Monoclinic Sn4PtS3Se7 from first principles

The starting structure is that of SnSe2 (P-3m1), with 3/10 of the Se replaced by S and 1/5 of the Sn replaced by Pt in one ordered arrangement.

Method
r2SCAN+rVV10: meta-GGA DFT (our DFT code), gave the structure
HSE06: hybrid DFT (our DFT code), at the r2SCAN+rVV10 geometry
rVV10: plane-wave DFT (our DFT code), relaxed for itself

Computing times, on virtual CPUs of a shared AMD EPYC server
Method | k-points | One run
r2SCAN+rVV10 (our DFT code) | 7×7×2 | 2.3 min on 2 CPUs
r2SCAN+rVV10 (VASP) | 7×7×2 | not given
rVV10 (our DFT code) | 7×7×2 | 2.1 min on 2 CPUs
SCAN+rVV10 (VASP) | 7×7×2 | not given
r2SCAN (our DFT code) | 7×7×2 | 83 s on 2 CPUs
HSE06 (our DFT code) | 4×4×1 | 2.1 min on 2 CPUs
HISS (our DFT code) | 4×4×1 | 2.1 min on 2 CPUs
One run is the wall time to compute the 15-atom cell from scratch, at fixed geometry with those k-points, plus any analysis of its bands, orbitals and charges, which differs between methods. Semilocal runs correct the energies, forces and stresses of HSE06 (our DFT code) and HISS (our DFT code) for a coarse k-mesh, and a single run's time leaves them out.

Spin-orbit coupling is left out of the properties listed below, though the crystal holds Pt. The formation energy's elemental references include the S8 molecule. The HSE06 k-mesh is coarse, which can put its gap about 0.05 eV off.

Properties
Property | r2SCAN+rVV10 | HSE06 | rVV10
Band gap (eV) | 1.11 | 1.51 | 0.39
Formation energy (eV/atom) | −0.483 | n/a | −0.365
Volume per atom (Å³) | 24.56 | n/a | 25.05
Bulk modulus (GPa) | n/a | n/a | 37
Harmonic-mean electron mass (m_e) | 0.638 | 0.594 | n/a
Harmonic-mean hole mass (m_e) | n/a | n/a | 0.39

In r2SCAN+rVV10 the gap is indirect; the valence edge is mainly Se p; the conduction edge is mainly Se p and Sn s.

Structure
The crystal is monoclinic (Cm). Its primitive cell in extended XYZ format, in Å:
15
Lattice="0 -3.7565 0 -6.9074 1.8782 0.1382 0.5661 0 -14.2079" pbc="T T T"
S -0.691 -1.878 -1.388
S -4.73 0 -7.212
S -1.56 0 -13.108
Se -3.032 0 -3.86
Se -1.556 -1.878 -6.836
Se -6.358 -1.878 -4.392
Se -0.072 0 -9.698
Se -5.532 0 -12.606
Se -3.397 -1.878 -10.256
Se -4.638 -1.878 -0.939
Sn -5.446 0 -2.67
Sn -3.936 -1.878 -5.589
Sn -2.493 0 -8.511
Sn -0.965 -1.878 -11.427
Pt -6.325 -1.878 -14.066